Relaxed structures: RuCu3Al6

One point defect at a time was put into RuCu3Al6: Cu vacancy (site 3 of 3); Cu interstitial. The perfect cell has 40 atoms. Its lattice was held, and the atoms relaxed.

A neutral Cu vacancy (site 3 of 3) in RuCu3Al6 (P3m1), 40-atom cell, relaxed in r2SCAN:
{"group": "P3m1", "cell": {"a": 8.248, "c": 10.078}, "sites": [["Al", "1a", 0, 0, 0.3385], ["Al", "1a", 0, 0, 0.8222], ["Al", "1b", "1/3", "2/3", 0.1817], ["Al", "1b", "1/3", "2/3", 0.6769], ["Al", "1c", "2/3", "1/3", 0.0017], ["Al", "1c", "2/3", "1/3", 0.4932], ["Al", "3d", 0.0022, 0.5011, 0.3241], ["Al", "3d", 0.1641, 0.3281, 0.4779], ["Al", "3d", 0.1664, 0.3329, 0.0042], ["Al", "3d", 0.3253, 0.1626, 0.6749], ["Al", "3d", 0.3299, 0.165, 0.1819], ["Al", "3d", 0.5006, 0.0012, 0.8232], ["Cu", "1a", 0, 0, 0.0729], ["Cu", "1b", "1/3", "2/3", 0.9257], ["Cu", "3d", 0.0024, 0.5012, 0.5825], ["Cu", "3d", 0.3324, 0.1662, 0.9251], ["Cu", "3d", 0.5001, 0.0001, 0.07], ["Ru", "1b", "1/3", "2/3", 0.4288], ["Ru", "3d", 0.3412, 0.1706, 0.4285]]}

A neutral Cu vacancy (site 3 of 3) in RuCu3Al6 (P3m1), 40-atom cell, relaxed in PBEsol:
{"group": "P3m1", "cell": {"a": 8.231, "c": 10.068}, "sites": [["Al", "1a", 0, 0, 0.339], ["Al", "1a", 0, 0, 0.8217], ["Al", "1b", "1/3", "2/3", 0.1815], ["Al", "1b", "1/3", "2/3", 0.6774], ["Al", "1c", "2/3", "1/3", 0.0024], ["Al", "1c", "2/3", "1/3", 0.5013], ["Al", "3d", 0.0023, 0.5011, 0.3233], ["Al", "3d", 0.1635, 0.327, 0.4792], ["Al", "3d", 0.1665, 0.333, 0.0039], ["Al", "3d", 0.3221, 0.1611, 0.6747], ["Al", "3d", 0.3296, 0.1648, 0.1817], ["Al", "3d", 0.501, 0.002, 0.8222], ["Cu", "1a", 0, 0, 0.0724], ["Cu", "1b", "1/3", "2/3", 0.9261], ["Cu", "3d", 0.0033, 0.5017, 0.5814], ["Cu", "3d", 0.3325, 0.1663, 0.9254], ["Cu", "3d", 0.5, 0.0001, 0.0692], ["Ru", "1b", "1/3", "2/3", 0.429], ["Ru", "3d", 0.3432, 0.1716, 0.4283]]}

A neutral Cu interstitial in RuCu3Al6 (P3m1), 40-atom cell, relaxed in r2SCAN:
{"group": "P3m1", "cell": {"a": 8.248, "c": 10.078}, "sites": [["Al", "1a", 0, 0, 0.3316], ["Al", "1a", 0, 0, 0.8276], ["Al", "1b", "1/3", "2/3", 0.1835], ["Al", "1b", "1/3", "2/3", 0.6826], ["Al", "1c", "2/3", "1/3", 0.0025], ["Al", "1c", "2/3", "1/3", 0.5176], ["Al", "3d", 0.0001, 0.5001, 0.8287], ["Al", "3d", 0.0102, 0.5051, 0.33], ["Al", "3d", 0.1649, 0.3298, 0.4794], ["Al", "3d", 0.1675, 0.335, 0.0069], ["Al", "3d", 0.3249, 0.1625, 0.1831], ["Al", "3d", 0.3304, 0.1652, 0.6813], ["Cu", "1a", 0, 0, 0.0744], ["Cu", "1a", 0, 0, 0.5835], ["Cu", "1b", "1/3", "2/3", 0.9267], ["Cu", "1c", "2/3", "1/3", 0.2665], ["Cu", "3d", 0.0009, 0.5005, 0.0758], ["Cu", "3d", 0.0032, 0.5016, 0.5875], ["Cu", "3d", 0.332, 0.166, 0.9283], ["Ru", "1b", "1/3", "2/3", 0.4351], ["Ru", "3d", 0.3414, 0.1707, 0.4317]]}

A neutral Cu interstitial in RuCu3Al6 (P3m1), 40-atom cell, relaxed in PBEsol:
{"group": "P3m1", "cell": {"a": 8.231, "c": 10.068}, "sites": [["Al", "1a", 0, 0, 0.3313], ["Al", "1a", 0, 0, 0.8272], ["Al", "1b", "1/3", "2/3", 0.1835], ["Al", "1b", "1/3", "2/3", 0.6828], ["Al", "1c", "2/3", "1/3", 0.0025], ["Al", "1c", "2/3", "1/3", 0.5204], ["Al", "3d", 0, 0.5, 0.8278], ["Al", "3d", 0.0106, 0.5053, 0.3292], ["Al", "3d", 0.1648, 0.3296, 0.4802], ["Al", "3d", 0.1675, 0.335, 0.007], ["Al", "3d", 0.3245, 0.1623, 0.1834], ["Al", "3d", 0.3298, 0.1649, 0.6815], ["Cu", "1a", 0, 0, 0.0739], ["Cu", "1a", 0, 0, 0.5826], ["Cu", "1b", "1/3", "2/3", 0.9274], ["Cu", "1c", "2/3", "1/3", 0.2685], ["Cu", "3d", 0.0007, 0.5003, 0.0752], ["Cu", "3d", 0.0038, 0.5019, 0.5865], ["Cu", "3d", 0.3321, 0.166, 0.9288], ["Ru", "1b", "1/3", "2/3", 0.4352], ["Ru", "3d", 0.3422, 0.1711, 0.4318]]}
